Relaxed structures: LaCuGa3

One point defect at a time was put into LaCuGa3: Ga-on-Cu antisite; Ga vacancy (5-fold site); La vacancy. The perfect cell has 25 atoms. Its lattice was held, and the atoms relaxed.

LaCuGa3 (I4mm), relaxed in r2SCAN:
{"group": "I4mm", "cell": {"a": 4.279, "c": 10.413}, "sites": [["Cu", "2a", 0, 0, 0.4937], ["Ga", "2a", 0, 0, 0.2619], ["Ga", "4b", 0, 0.5, 0.1082], ["La", "2a", 0, 0, 0.8571]]}

A neutral Ga-on-Cu antisite in LaCuGa3 (I4mm), 25-atom cell, relaxed in r2SCAN:
{"group": "I4", "cell": {"a": 9.567, "c": 10.413}, "sites": [["Cu", "8c", 0.0974, 0.7007, 0.5913], ["Ga", "2a", 0, 0, 0.09], ["Ga", "2a", 0, 0, 0.8491], ["Ga", "4b", 0, 0.5, 0.2079], ["Ga", "8c", 0.0998, 0.6995, 0.3612], ["Ga", "8c", 0.1018, 0.202, 0.7071], ["Ga", "8c", 0.1044, 0.2086, 0.2133], ["La", "2a", 0, 0, 0.46], ["La", "8c", 0.0989, 0.7, 0.9598]]}

A neutral Ga-on-Cu antisite in LaCuGa3 (I4mm), 25-atom cell, relaxed in PBEsol:
{"group": "I4", "cell": {"a": 9.496, "c": 10.305}, "sites": [["Cu", "8c", 0.0979, 0.7004, 0.5917], ["Ga", "2a", 0, 0, 0.0881], ["Ga", "2a", 0, 0, 0.8478], ["Ga", "4b", 0, 0.5, 0.2077], ["Ga", "8c", 0.0997, 0.6994, 0.3622], ["Ga", "8c", 0.102, 0.2027, 0.7066], ["Ga", "8c", 0.1038, 0.2075, 0.2134], ["La", "2a", 0, 0, 0.4607], ["La", "8c", 0.0989, 0.7004, 0.9594]]}

A neutral Ga vacancy (5-fold site) in LaCuGa3 (I4mm), 25-atom cell, relaxed in r2SCAN:
{"group": "I4", "cell": {"a": 9.567, "c": 10.413}, "sites": [["Cu", "2a", 0, 0, 0.1018], ["Cu", "8c", 0.0965, 0.7051, 0.591], ["Ga", "4b", 0, 0.5, 0.206], ["Ga", "8c", 0.0947, 0.1879, 0.7172], ["Ga", "8c", 0.1021, 0.2036, 0.2037], ["Ga", "8c", 0.1042, 0.7003, 0.357], ["La", "2a", 0, 0, 0.4566], ["La", "8c", 0.0981, 0.6985, 0.9593]]}

A neutral Ga vacancy (5-fold site) in LaCuGa3 (I4mm), 25-atom cell, relaxed in PBEsol:
{"group": "I4", "cell": {"a": 9.496, "c": 10.305}, "sites": [["Cu", "2a", 0, 0, 0.0901], ["Cu", "8c", 0.0972, 0.7051, 0.592], ["Ga", "4b", 0, 0.5, 0.2064], ["Ga", "8c", 0.0942, 0.1874, 0.7185], ["Ga", "8c", 0.1006, 0.201, 0.2028], ["Ga", "8c", 0.1041, 0.701, 0.3582], ["La", "2a", 0, 0, 0.4576], ["La", "8c", 0.0981, 0.6977, 0.9592]]}

A neutral La vacancy in LaCuGa3 (I4mm), 25-atom cell, relaxed in r2SCAN:
{"group": "I4", "cell": {"a": 9.567, "c": 10.413}, "sites": [["Cu", "2a", 0, 0, 0.6834], ["Cu", "8c", 0.1024, 0.6952, 0.1949], ["Ga", "2a", 0, 0, 0.4538], ["Ga", "4b", 0, 0.5, 0.3129], ["Ga", "8c", 0.0961, 0.7092, 0.9641], ["Ga", "8c", 0.0981, 0.194, 0.8107], ["Ga", "8c", 0.0992, 0.1998, 0.3028], ["La", "8c", 0.099, 0.7004, 0.5586]]}

A neutral La vacancy in LaCuGa3 (I4mm), 25-atom cell, relaxed in PBEsol:
{"group": "I4", "cell": {"a": 9.496, "c": 10.305}, "sites": [["Cu", "2a", 0, 0, 0.6826], ["Cu", "8c", 0.1018, 0.6947, 0.1954], ["Ga", "2a", 0, 0, 0.4532], ["Ga", "4b", 0, 0.5, 0.3138], ["Ga", "8c", 0.0955, 0.7104, 0.9655], ["Ga", "8c", 0.0984, 0.1944, 0.8092], ["Ga", "8c", 0.1005, 0.2015, 0.3033], ["La", "8c", 0.0982, 0.7009, 0.5577]]}
